Relaxed structures: Ta3Nb3As3Sb2P

Biaxial strain was applied to Ta3Nb3As3Sb2P in the (001) plane. Positive strain is tensile. Indices refer to the conventional cell of the ordered crystal (C2). The atoms and the rest of the lattice relaxed, so that the only stress is the imposed one.

Ta3Nb3As3Sb2P (C2), relaxed in LDA (VASP):
{"group": "C2", "cell": {"a": 4.944, "b": 11.679, "c": 7.779, "beta": 108.13}, "sites": [["As", "2b", 0, 0.4184, 0.5], ["As", "4c", 0.1766, 0.9131, 0.837], ["Nb", "2b", 0, 0.8454, 0.5], ["Nb", "4c", 0.1863, 0.3347, 0.8389], ["P", "2a", 0, 0.6647, 0], ["Sb", "4c", 0.165, 0.1667, 0.3417], ["Ta", "2a", 0, 0.0813, 0], ["Ta", "4c", 0.1502, 0.5785, 0.3124]]}

Ta3Nb3As3Sb2P (C2), relaxed in BEEF-vdW (VASP):
{"group": "C2", "cell": {"a": 5.028, "b": 11.867, "c": 7.911, "beta": 108.19}, "sites": [["As", "2b", 0, 0.4189, 0.5], ["As", "4c", 0.1768, 0.9131, 0.8372], ["Nb", "2b", 0, 0.8456, 0.5], ["Nb", "4c", 0.1871, 0.3342, 0.8392], ["P", "2a", 0, 0.6647, 0], ["Sb", "4c", 0.1651, 0.1667, 0.3424], ["Ta", "2a", 0, 0.0815, 0], ["Ta", "4c", 0.1493, 0.5785, 0.3108]]}

Ta3Nb3As3Sb2P (C2), relaxed in r2SCAN+SOC (our DFT code):
{"group": "C2", "cell": {"a": 4.991, "b": 11.892, "c": 7.853, "beta": 108.19}, "sites": [["As", "2b", 0, 0.4192, 0.5], ["As", "4c", 0.1756, 0.9139, 0.8369], ["Nb", "2b", 0, 0.845, 0.5], ["Nb", "4c", 0.1858, 0.3343, 0.8393], ["P", "2a", 0, 0.6644, 0], ["Sb", "4c", 0.1656, 0.1669, 0.3413], ["Ta", "2a", 0, 0.0808, 0], ["Ta", "4c", 0.1512, 0.578, 0.3125]]}

Ta3Nb3As3Sb2P (C2), relaxed in r2SCANh (our DFT code):
{"group": "C2", "cell": {"a": 4.979, "b": 11.843, "c": 7.833, "beta": 108.16}, "sites": [["As", "2b", 0, 0.419, 0.5], ["As", "4c", 0.1755, 0.9138, 0.8369], ["Nb", "2b", 0, 0.845, 0.5], ["Nb", "4c", 0.1855, 0.3344, 0.8392], ["P", "2a", 0, 0.6644, 0], ["Sb", "4c", 0.1656, 0.1669, 0.3411], ["Ta", "2a", 0, 0.0808, 0], ["Ta", "4c", 0.1518, 0.5781, 0.3131]]}

Ta3Nb3As3Sb2P (C2), -0.75% biaxial strain in the (001) plane, relaxed in r2SCAN (our DFT code):
{"group": "C2", "cell": {"a": 4.956, "b": 11.796, "c": 7.869, "beta": 107.93}, "sites": [["As", "2b", 0, 0.419, 0.5], ["As", "4c", 0.1758, 0.9137, 0.8369], ["Nb", "2b", 0, 0.8451, 0.5], ["Nb", "4c", 0.1857, 0.3344, 0.8396], ["P", "2a", 0, 0.6642, 0], ["Sb", "4c", 0.1653, 0.1668, 0.3413], ["Ta", "2a", 0, 0.0813, 0], ["Ta", "4c", 0.151, 0.5781, 0.3127]]}

Ta3Nb3As3Sb2P (C2), -0.75% biaxial strain in the (001) plane, relaxed in PBEsol (our DFT code):
{"group": "C2", "cell": {"a": 4.93, "b": 11.643, "c": 7.828, "beta": 107.9}, "sites": [["As", "2b", 0, 0.4183, 0.5], ["As", "4c", 0.1768, 0.9129, 0.8371], ["Nb", "2b", 0, 0.8455, 0.5], ["Nb", "4c", 0.1863, 0.3347, 0.8393], ["P", "2a", 0, 0.6645, 0], ["Sb", "4c", 0.1647, 0.1666, 0.342], ["Ta", "2a", 0, 0.0819, 0], ["Ta", "4c", 0.1497, 0.5786, 0.3122]]}

Ta3Nb3As3Sb2P (C2), -0.75% biaxial strain in the (001) plane, relaxed in BEEF-vdW (VASP):
{"group": "C2", "cell": {"a": 4.991, "b": 11.779, "c": 7.925, "beta": 107.96}, "sites": [["As", "2b", 0, 0.4187, 0.5], ["As", "4c", 0.177, 0.9128, 0.8372], ["Nb", "2b", 0, 0.8457, 0.5], ["Nb", "4c", 0.187, 0.3343, 0.8396], ["P", "2a", 0, 0.6645, 0], ["Sb", "4c", 0.1648, 0.1666, 0.3426], ["Ta", "2a", 0, 0.0821, 0], ["Ta", "4c", 0.149, 0.5787, 0.3109]]}

Ta3Nb3As3Sb2P (C2), -0.75% biaxial strain in the (001) plane, relaxed in r2SCAN+SOC (our DFT code):
{"group": "C2", "cell": {"a": 4.954, "b": 11.802, "c": 7.868, "beta": 107.95}, "sites": [["As", "2a", 0, 0.7524, 0], ["As", "4c", 0.1758, 0.247, 0.3369], ["Nb", "2a", 0, 0.1785, 0], ["Nb", "4c", 0.1857, 0.6677, 0.3396], ["P", "2b", 0, 0.9976, 0.5], ["Sb", "4c", 0.1654, 0.5002, 0.8414], ["Ta", "2b", 0, 0.4147, 0.5], ["Ta", "4c", 0.151, 0.9114, 0.8126]]}

Ta3Nb3As3Sb2P (C2), -0.75% biaxial strain in the (001) plane, relaxed in HSE06 (our DFT code):
{"group": "C2", "cell": {"a": 4.936, "b": 11.702, "c": 7.839, "beta": 107.97}, "sites": [["As", "2b", 0, 0.4185, 0.5], ["As", "4c", 0.1762, 0.9131, 0.837], ["Nb", "2b", 0, 0.8451, 0.5], ["Nb", "4c", 0.1857, 0.3345, 0.8394], ["P", "2a", 0, 0.6646, 0], ["Sb", "4c", 0.1653, 0.167, 0.3414], ["Ta", "2a", 0, 0.0816, 0], ["Ta", "4c", 0.1513, 0.5784, 0.3132]]}

Ta3Nb3As3Sb2P (C2), -0.75% biaxial strain in the (001) plane, relaxed in r2SCANh (our DFT code):
{"group": "C2", "cell": {"a": 4.942, "b": 11.755, "c": 7.848, "beta": 107.93}, "sites": [["As", "2a", 0, 0.7522, 0], ["As", "4c", 0.1757, 0.2469, 0.3369], ["Nb", "2a", 0, 0.1784, 0], ["Nb", "4c", 0.1854, 0.6678, 0.3395], ["P", "2b", 0, 0.9976, 0.5], ["Sb", "4c", 0.1654, 0.5002, 0.8411], ["Ta", "2b", 0, 0.4147, 0.5], ["Ta", "4c", 0.1515, 0.9116, 0.8132]]}

Ta3Nb3As3Sb2P (C2), -1.5% biaxial strain in the (001) plane, relaxed in r2SCAN (our DFT code):
{"group": "C2", "cell": {"a": 4.918, "b": 11.707, "c": 7.885, "beta": 107.7}, "sites": [["As", "2a", 0, 0.7522, 0], ["As", "4c", 0.176, 0.2467, 0.337], ["Nb", "2a", 0, 0.1785, 0], ["Nb", "4c", 0.1856, 0.6678, 0.34], ["P", "2b", 0, 0.9974, 0.5], ["Sb", "4c", 0.165, 0.5001, 0.8415], ["Ta", "2b", 0, 0.4152, 0.5], ["Ta", "4c", 0.1507, 0.9116, 0.8127]]}

Ta3Nb3As3Sb2P (C2), -1.5% biaxial strain in the (001) plane, relaxed in PBEsol (our DFT code):
{"group": "C2", "cell": {"a": 4.892, "b": 11.555, "c": 7.844, "beta": 107.68}, "sites": [["As", "2a", 0, 0.7515, 0], ["As", "4c", 0.177, 0.2459, 0.3372], ["Nb", "2a", 0, 0.179, 0], ["Nb", "4c", 0.1862, 0.6681, 0.3396], ["P", "2b", 0, 0.9977, 0.5], ["Sb", "4c", 0.1644, 0.4998, 0.8422], ["Ta", "2b", 0, 0.4158, 0.5], ["Ta", "4c", 0.1493, 0.9121, 0.8121]]}

Ta3Nb3As3Sb2P (C2), -1.5% biaxial strain in the (001) plane, relaxed in BEEF-vdW (VASP):
{"group": "C2", "cell": {"a": 4.953, "b": 11.69, "c": 7.94, "beta": 107.72}, "sites": [["As", "2b", 0, 0.4185, 0.5], ["As", "4c", 0.1771, 0.9125, 0.8373], ["Nb", "2b", 0, 0.8458, 0.5], ["Nb", "4c", 0.1869, 0.3344, 0.8399], ["P", "2a", 0, 0.6643, 0], ["Sb", "4c", 0.1645, 0.1665, 0.3427], ["Ta", "2a", 0, 0.0827, 0], ["Ta", "4c", 0.1486, 0.5788, 0.3109]]}

Ta3Nb3As3Sb2P (C2), -1.5% biaxial strain in the (001) plane, relaxed in r2SCAN+SOC (our DFT code):
{"group": "C2", "cell": {"a": 4.916, "b": 11.713, "c": 7.884, "beta": 107.71}, "sites": [["As", "2a", 0, 0.7522, 0], ["As", "4c", 0.1759, 0.2468, 0.337], ["Nb", "2a", 0, 0.1785, 0], ["Nb", "4c", 0.1856, 0.6677, 0.34], ["P", "2b", 0, 0.9974, 0.5], ["Sb", "4c", 0.1651, 0.5001, 0.8415], ["Ta", "2b", 0, 0.4153, 0.5], ["Ta", "4c", 0.1507, 0.9116, 0.8126]]}

Ta3Nb3As3Sb2P (C2), -1.5% biaxial strain in the (001) plane, relaxed in HSE06 (our DFT code):
{"group": "C2", "cell": {"a": 4.898, "b": 11.614, "c": 7.854, "beta": 107.73}, "sites": [["As", "2a", 0, 0.7517, 0], ["As", "4c", 0.1765, 0.2462, 0.3371], ["Nb", "2a", 0, 0.1785, 0], ["Nb", "4c", 0.1857, 0.6679, 0.3398], ["P", "2b", 0, 0.9978, 0.5], ["Sb", "4c", 0.165, 0.5002, 0.8415], ["Ta", "2b", 0, 0.4154, 0.5], ["Ta", "4c", 0.151, 0.9119, 0.8132]]}

Ta3Nb3As3Sb2P (C2), -1.5% biaxial strain in the (001) plane, relaxed in r2SCANh (our DFT code):
{"group": "C2", "cell": {"a": 4.905, "b": 11.666, "c": 7.863, "beta": 107.69}, "sites": [["As", "2a", 0, 0.752, 0], ["As", "4c", 0.176, 0.2467, 0.337], ["Nb", "2a", 0, 0.1784, 0], ["Nb", "4c", 0.1854, 0.6678, 0.3399], ["P", "2b", 0, 0.9974, 0.5], ["Sb", "4c", 0.1651, 0.5001, 0.8412], ["Ta", "2b", 0, 0.4152, 0.5], ["Ta", "4c", 0.1513, 0.9117, 0.8133]]}

Ta3Nb3As3Sb2P (C2), -2.25% biaxial strain in the (001) plane, relaxed in r2SCAN (our DFT code):
{"group": "C2", "cell": {"a": 4.881, "b": 11.618, "c": 7.901, "beta": 107.46}, "sites": [["As", "2a", 0, 0.752, 0], ["As", "4c", 0.1762, 0.2465, 0.337], ["Nb", "2a", 0, 0.1786, 0], ["Nb", "4c", 0.1856, 0.6678, 0.3404], ["P", "2b", 0, 0.9972, 0.5], ["Sb", "4c", 0.1647, 0.5001, 0.8416], ["Ta", "2b", 0, 0.4157, 0.5], ["Ta", "4c", 0.1504, 0.9117, 0.8127]]}

Ta3Nb3As3Sb2P (C2), -2.25% biaxial strain in the (001) plane, relaxed in PBEsol (our DFT code):
{"group": "C2", "cell": {"a": 4.855, "b": 11.467, "c": 7.861, "beta": 107.46}, "sites": [["As", "2b", 0, 0.418, 0.5], ["As", "4c", 0.1771, 0.9124, 0.8372], ["Nb", "2b", 0, 0.8457, 0.5], ["Nb", "4c", 0.1862, 0.3347, 0.84], ["P", "2a", 0, 0.6642, 0], ["Sb", "4c", 0.164, 0.1664, 0.3424], ["Ta", "2a", 0, 0.0831, 0], ["Ta", "4c", 0.1488, 0.5789, 0.3122]]}

Ta3Nb3As3Sb2P (C2), -2.25% biaxial strain in the (001) plane, relaxed in LDA (VASP):
{"group": "C2", "cell": {"a": 4.833, "b": 11.416, "c": 7.824, "beta": 107.42}, "sites": [["As", "2a", 0, 0.7511, 0], ["As", "4c", 0.1771, 0.2456, 0.3373], ["Nb", "2a", 0, 0.179, 0], ["Nb", "4c", 0.186, 0.6682, 0.3399], ["P", "2b", 0, 0.9975, 0.5], ["Sb", "4c", 0.1641, 0.4998, 0.8421], ["Ta", "2b", 0, 0.4164, 0.5], ["Ta", "4c", 0.1492, 0.9122, 0.8125]]}

Ta3Nb3As3Sb2P (C2), -2.25% biaxial strain in the (001) plane, relaxed in BEEF-vdW (VASP):
{"group": "C2", "cell": {"a": 4.915, "b": 11.6, "c": 7.958, "beta": 107.51}, "sites": [["As", "2a", 0, 0.7517, 0], ["As", "4c", 0.1772, 0.2456, 0.3373], ["Nb", "2a", 0, 0.1791, 0], ["Nb", "4c", 0.1869, 0.6677, 0.3404], ["P", "2b", 0, 0.9975, 0.5], ["Sb", "4c", 0.1641, 0.4998, 0.8429], ["Ta", "2b", 0, 0.4166, 0.5], ["Ta", "4c", 0.148, 0.9123, 0.8109]]}

Ta3Nb3As3Sb2P (C2), -2.25% biaxial strain in the (001) plane, relaxed in r2SCAN+SOC (our DFT code):
{"group": "C2", "cell": {"a": 4.879, "b": 11.624, "c": 7.901, "beta": 107.47}, "sites": [["As", "2a", 0, 0.752, 0], ["As", "4c", 0.1761, 0.2465, 0.3371], ["Nb", "2a", 0, 0.1786, 0], ["Nb", "4c", 0.1856, 0.6677, 0.3404], ["P", "2b", 0, 0.9973, 0.5], ["Sb", "4c", 0.1648, 0.5001, 0.8416], ["Ta", "2b", 0, 0.4158, 0.5], ["Ta", "4c", 0.1504, 0.9117, 0.8127]]}

Ta3Nb3As3Sb2P (C2), -2.25% biaxial strain in the (001) plane, relaxed in HSE06 (our DFT code):
{"group": "C2", "cell": {"a": 4.861, "b": 11.525, "c": 7.87, "beta": 107.5}, "sites": [["As", "2a", 0, 0.7515, 0], ["As", "4c", 0.1766, 0.246, 0.3371], ["Nb", "2a", 0, 0.1785, 0], ["Nb", "4c", 0.1857, 0.6679, 0.3401], ["P", "2b", 0, 0.9976, 0.5], ["Sb", "4c", 0.1646, 0.5002, 0.8416], ["Ta", "2b", 0, 0.416, 0.5], ["Ta", "4c", 0.1506, 0.912, 0.8132]]}

Ta3Nb3As3Sb2P (C2), -2.25% biaxial strain in the (001) plane, relaxed in r2SCANh (our DFT code):
{"group": "C2", "cell": {"a": 4.867, "b": 11.577, "c": 7.88, "beta": 107.45}, "sites": [["As", "2a", 0, 0.7519, 0], ["As", "4c", 0.1762, 0.2464, 0.337], ["Nb", "2a", 0, 0.1785, 0], ["Nb", "4c", 0.1855, 0.6679, 0.3403], ["P", "2b", 0, 0.9973, 0.5], ["Sb", "4c", 0.1648, 0.5001, 0.8413], ["Ta", "2b", 0, 0.4158, 0.5], ["Ta", "4c", 0.151, 0.9118, 0.8133]]}

Ta3Nb3As3Sb2P (C2), -2.25% biaxial strain in the (001) plane, other dimensions held, relaxed in r2SCAN (our DFT code):
{"group": "C2", "cell": {"a": 4.881, "b": 11.618, "c": 7.837, "beta": 107.78}, "sites": [["As", "2b", 0, 0.4186, 0.5], ["As", "4c", 0.1762, 0.9132, 0.8371], ["Nb", "2b", 0, 0.8454, 0.5], ["Nb", "4c", 0.1854, 0.3346, 0.8397], ["P", "2a", 0, 0.6642, 0], ["Sb", "4c", 0.1649, 0.1667, 0.3418], ["Ta", "2a", 0, 0.0821, 0], ["Ta", "4c", 0.1504, 0.5783, 0.3128]]}

Ta3Nb3As3Sb2P (C2), -2.25% biaxial strain in the (001) plane, other dimensions held, relaxed in PBEsol (our DFT code):
{"group": "C2", "cell": {"a": 4.855, "b": 11.467, "c": 7.797, "beta": 107.75}, "sites": [["As", "2b", 0, 0.4179, 0.5], ["As", "4c", 0.1772, 0.9125, 0.8373], ["Nb", "2b", 0, 0.8457, 0.5], ["Nb", "4c", 0.186, 0.3348, 0.8394], ["P", "2a", 0, 0.6644, 0], ["Sb", "4c", 0.1642, 0.1664, 0.3425], ["Ta", "2a", 0, 0.0827, 0], ["Ta", "4c", 0.149, 0.5788, 0.3123]]}

Ta3Nb3As3Sb2P (C2), -2.25% biaxial strain in the (001) plane, other dimensions held, relaxed in BEEF-vdW (VASP):
{"group": "C2", "cell": {"a": 4.915, "b": 11.6, "c": 7.894, "beta": 107.8}, "sites": [["As", "2b", 0, 0.4182, 0.5], ["As", "4c", 0.1773, 0.9124, 0.8374], ["Nb", "2b", 0, 0.8459, 0.5], ["Nb", "4c", 0.1866, 0.3345, 0.8396], ["P", "2a", 0, 0.6645, 0], ["Sb", "4c", 0.1643, 0.1665, 0.343], ["Ta", "2a", 0, 0.0829, 0], ["Ta", "4c", 0.1482, 0.5788, 0.311]]}

Ta3Nb3As3Sb2P (C2), -2.25% biaxial strain in the (001) plane, other dimensions held, relaxed in r2SCAN+SOC (our DFT code):
{"group": "C2", "cell": {"a": 4.879, "b": 11.624, "c": 7.836, "beta": 107.81}, "sites": [["As", "2b", 0, 0.4186, 0.5], ["As", "4c", 0.1761, 0.9133, 0.8371], ["Nb", "2b", 0, 0.8454, 0.5], ["Nb", "4c", 0.1853, 0.3345, 0.8397], ["P", "2a", 0, 0.6642, 0], ["Sb", "4c", 0.165, 0.1667, 0.3419], ["Ta", "2a", 0, 0.0821, 0], ["Ta", "4c", 0.1504, 0.5783, 0.3127]]}

Ta3Nb3As3Sb2P (C2), -2.25% biaxial strain in the (001) plane, other dimensions held, relaxed in HSE06 (our DFT code):
{"group": "C2", "cell": {"a": 4.861, "b": 11.525, "c": 7.808, "beta": 107.8}, "sites": [["As", "2b", 0, 0.4181, 0.5], ["As", "4c", 0.1766, 0.9127, 0.8371], ["Nb", "2b", 0, 0.8453, 0.5], ["Nb", "4c", 0.1855, 0.3346, 0.8395], ["P", "2a", 0, 0.6645, 0], ["Sb", "4c", 0.1648, 0.1668, 0.3418], ["Ta", "2a", 0, 0.0823, 0], ["Ta", "4c", 0.1506, 0.5786, 0.3133]]}

Ta3Nb3As3Sb2P (C2), -2.25% biaxial strain in the (001) plane, other dimensions held, relaxed in r2SCANh (our DFT code):
{"group": "C2", "cell": {"a": 4.867, "b": 11.577, "c": 7.816, "beta": 107.77}, "sites": [["As", "2a", 0, 0.7518, 0], ["As", "4c", 0.1762, 0.2465, 0.3371], ["Nb", "2a", 0, 0.1786, 0], ["Nb", "4c", 0.1852, 0.6679, 0.3396], ["P", "2b", 0, 0.9976, 0.5], ["Sb", "4c", 0.165, 0.5001, 0.8416], ["Ta", "2b", 0, 0.4154, 0.5], ["Ta", "4c", 0.1509, 0.9117, 0.8134]]}
